Relaxed structures: NbSn2S2Se4

In NbSn2S2Se4, every Nb atom was replaced by Ge, Zr or Hf. Each began in the structure of NbSn2S2Se4, and the atoms and the lattice relaxed within its symmetry.

NbSn2S2Se4 (P3m1), relaxed in r2SCAN+rVV10:
{"group": "P3m1", "cell": {"a": 3.669, "c": 18.35}, "sites": [["Nb", "1a", 0, 0, 0.6623], ["S", "1b", "1/3", "2/3", 0.4175], ["S", "1c", "2/3", "1/3", 0.2579], ["Se", "1b", "1/3", "2/3", 0.0887], ["Se", "1b", "1/3", "2/3", 0.7477], ["Se", "1c", "2/3", "1/3", 0.5768], ["Se", "1c", "2/3", "1/3", 0.9114], ["Sn", "1a", 0, 0, 0.0001], ["Sn", "1a", 0, 0, 0.3376]]}

NbSn2S2Se4 (P3m1), relaxed in rVV10:
{"group": "P3m1", "cell": {"a": 3.742, "c": 18.137}, "sites": [["Nb", "1a", 0, 0, 0.6616], ["S", "1b", "1/3", "2/3", 0.4199], ["S", "1c", "2/3", "1/3", 0.255], ["Se", "1b", "1/3", "2/3", 0.0929], ["Se", "1b", "1/3", "2/3", 0.7491], ["Se", "1c", "2/3", "1/3", 0.5742], ["Se", "1c", "2/3", "1/3", 0.9089], ["Sn", "1a", 0, 0, 0.0011], ["Sn", "1a", 0, 0, 0.3374]]}

GeSn2S2Se4 (P3m1), relaxed in r2SCAN+rVV10 (doubtful: two programs disagree under rVV10):
{"group": "P3m1", "cell": {"a": 3.696, "c": 18.363}, "sites": [["Ge", "1a", 0, 0, 0.6624], ["S", "1b", "1/3", "2/3", 0.4158], ["S", "1c", "2/3", "1/3", 0.2575], ["Se", "1b", "1/3", "2/3", 0.089], ["Se", "1b", "1/3", "2/3", 0.7423], ["Se", "1c", "2/3", "1/3", 0.5826], ["Se", "1c", "2/3", "1/3", 0.9128], ["Sn", "1a", 0, 0, 0.0009], ["Sn", "1a", 0, 0, 0.3367]]}

GeSn2S2Se4 (P3m1), relaxed in rVV10 (doubtful: two programs disagree under rVV10):
{"group": "P3m1", "cell": {"a": 3.793, "c": 17.907}, "sites": [["Ge", "1a", 0, 0, 0.662], ["S", "1b", "1/3", "2/3", 0.4198], ["S", "1c", "2/3", "1/3", 0.2548], ["Se", "1b", "1/3", "2/3", 0.093], ["Se", "1b", "1/3", "2/3", 0.7466], ["Se", "1c", "2/3", "1/3", 0.5778], ["Se", "1c", "2/3", "1/3", 0.908], ["Sn", "1a", 0, 0, 0.0007], ["Sn", "1a", 0, 0, 0.3374]]}

ZrSn2S2Se4 (P3m1), relaxed in r2SCAN+rVV10 (doubtful: two programs disagree under rVV10):
{"group": "P3m1", "cell": {"a": 3.76, "c": 18.325}, "sites": [["S", "1b", "1/3", "2/3", 0.4126], ["S", "1c", "2/3", "1/3", 0.2564], ["Se", "1b", "1/3", "2/3", 0.0905], ["Se", "1b", "1/3", "2/3", 0.7484], ["Se", "1c", "2/3", "1/3", 0.5758], ["Se", "1c", "2/3", "1/3", 0.9163], ["Sn", "1a", 0, 0, 0.0034], ["Sn", "1a", 0, 0, 0.3345], ["Zr", "1a", 0, 0, 0.662]]}

ZrSn2S2Se4 (P3m1), relaxed in rVV10 (doubtful: two programs disagree under rVV10):
{"group": "P3m1", "cell": {"a": 3.831, "c": 18.063}, "sites": [["S", "1b", "1/3", "2/3", 0.4146], ["S", "1c", "2/3", "1/3", 0.2526], ["Se", "1b", "1/3", "2/3", 0.0956], ["Se", "1b", "1/3", "2/3", 0.7498], ["Se", "1c", "2/3", "1/3", 0.5733], ["Se", "1c", "2/3", "1/3", 0.9142], ["Sn", "1a", 0, 0, 0.0049], ["Sn", "1a", 0, 0, 0.3337], ["Zr", "1a", 0, 0, 0.6614]]}

HfSn2S2Se4 (P3m1), relaxed in r2SCAN+rVV10:
{"group": "P3m1", "cell": {"a": 3.747, "c": 18.383}, "sites": [["Hf", "1a", 0, 0, 0.662], ["S", "1b", "1/3", "2/3", 0.4126], ["S", "1c", "2/3", "1/3", 0.2565], ["Se", "1b", "1/3", "2/3", 0.0905], ["Se", "1b", "1/3", "2/3", 0.747], ["Se", "1c", "2/3", "1/3", 0.5771], ["Se", "1c", "2/3", "1/3", 0.9164], ["Sn", "1a", 0, 0, 0.0034], ["Sn", "1a", 0, 0, 0.3346]]}

HfSn2S2Se4 (P3m1), relaxed in rVV10:
{"group": "P3m1", "cell": {"a": 3.821, "c": 18.13}, "sites": [["Hf", "1a", 0, 0, 0.6614], ["S", "1b", "1/3", "2/3", 0.4144], ["S", "1c", "2/3", "1/3", 0.2527], ["Se", "1b", "1/3", "2/3", 0.0955], ["Se", "1b", "1/3", "2/3", 0.7485], ["Se", "1c", "2/3", "1/3", 0.5745], ["Se", "1c", "2/3", "1/3", 0.9144], ["Sn", "1a", 0, 0, 0.005], ["Sn", "1a", 0, 0, 0.3336]]}

GeSn2S2Se4 (P3m1), held on the lattice of NbSn2S2Se4, relaxed in r2SCAN+rVV10:
{"group": "P3m1", "cell": {"a": 3.669, "c": 18.356}, "sites": [["Ge", "1a", 0, 0, 0.6624], ["S", "1b", "1/3", "2/3", 0.4163], ["S", "1c", "2/3", "1/3", 0.2569], ["Se", "1b", "1/3", "2/3", 0.0895], ["Se", "1b", "1/3", "2/3", 0.7426], ["Se", "1c", "2/3", "1/3", 0.5822], ["Se", "1c", "2/3", "1/3", 0.9124], ["Sn", "1a", 0, 0, 0.001], ["Sn", "1a", 0, 0, 0.3366]]}

GeSn2S2Se4 (P3m1), held on the lattice of NbSn2S2Se4, relaxed in rVV10:
{"group": "P3m1", "cell": {"a": 3.742, "c": 18.132}, "sites": [["Ge", "1a", 0, 0, 0.662], ["S", "1b", "1/3", "2/3", 0.4191], ["S", "1c", "2/3", "1/3", 0.2544], ["Se", "1b", "1/3", "2/3", 0.0933], ["Se", "1b", "1/3", "2/3", 0.7464], ["Se", "1c", "2/3", "1/3", 0.5782], ["Se", "1c", "2/3", "1/3", 0.9088], ["Sn", "1a", 0, 0, 0.0012], ["Sn", "1a", 0, 0, 0.3368]]}
